Relaxed structures: SnSSe

A second layer was laid on a sheet of SnSSe, in different stackings. The atoms and the in-plane lattice relaxed, and the threefold axis kept the layers from sliding.

A sheet of SnSSe, relaxed in PBE+D3(BJ) (GPAW):
3
Lattice="3.7397 0 0 -1.8698 3.2387 0 0 0 16.0714" pbc="T T F"
S 1.87 1.08 6.495
Sn 0 0 7.957
Se 0 2.159 9.576

A sheet of SnSSe, two layers, parallel, S over S, relaxed in PBE+D3(BJ) (GPAW):
6
Lattice="3.7444 0 0 -1.8722 3.2428 0 0 0 22.1689" pbc="T T F"
S 0 0 6.588
Sn 0 2.162 8.048
Se 1.872 1.081 9.663
S 0 0 12.504
Sn 0 2.162 13.964
Se 1.872 1.081 15.581

A sheet of SnSSe, two layers, parallel, S over Se, relaxed in PBE+D3(BJ) (GPAW):
6
Lattice="3.7352 0 0 -1.8676 3.2348 0 0 0 22.8689" pbc="T T F"
S 0 0 6.527
Sn 0 2.157 7.99
Se 1.868 1.078 9.612
S 1.868 1.078 13.257
Sn 0 0 14.721
Se 0 2.157 16.341

A sheet of SnSSe, two layers, turned 180°, S over S, relaxed in PBE+D3(BJ) (GPAW):
6
Lattice="3.7419 0 0 -1.871 3.2406 0 0 0 22.1689" pbc="T T F"
S 0 0 6.551
Sn 0 2.16 8.013
Se 1.871 1.08 9.628
S 0 0 12.538
Sn 1.871 1.08 14.001
Se 0 2.16 15.617

A sheet of SnSSe, two layers, turned 180°, S over Se, relaxed in PBE+D3(BJ) (GPAW):
6
Lattice="3.7355 0 0 -1.8677 3.235 0 0 0 22.8689" pbc="T T F"
S 0 0 6.509
Sn 0 2.157 7.972
Se 1.868 1.078 9.593
S 1.868 1.078 13.277
Sn 0 2.157 14.738
Se 0 0 16.359
